Relaxed structures: NbC

In NbC, one Nb atom in 16 was replaced by Mo, Hf or Ta. All runs used one cell of 32 atoms, in which the atoms and the lattice relaxed.

Hf substituting for Nb in NbC (Fm-3m), 1 in 16, relaxed in r2SCAN (VASP):
{"group": "Im-3m", "cell": {"a": 8.98}, "sites": [["C", "8c", 0.25, 0.25, 0.25], ["C", "12d", 0, 0.25, 0.5], ["C", "12e", 0, 0, 0.2514], ["Hf", "2a", 0, 0, 0], ["Nb", "6b", 0, 0, 0.5], ["Nb", "24h", 0, 0.2514, 0.2514]]}

Hf substituting for Nb in NbC (Fm-3m), 1 in 16, relaxed in PBEsol (VASP):
{"group": "Im-3m", "cell": {"a": 8.914}, "sites": [["C", "8c", 0.25, 0.25, 0.25], ["C", "12d", 0, 0.25, 0.5], ["C", "12e", 0, 0, 0.2517], ["Hf", "2a", 0, 0, 0], ["Nb", "6b", 0, 0, 0.5], ["Nb", "24h", 0, 0.2509, 0.2509]]}
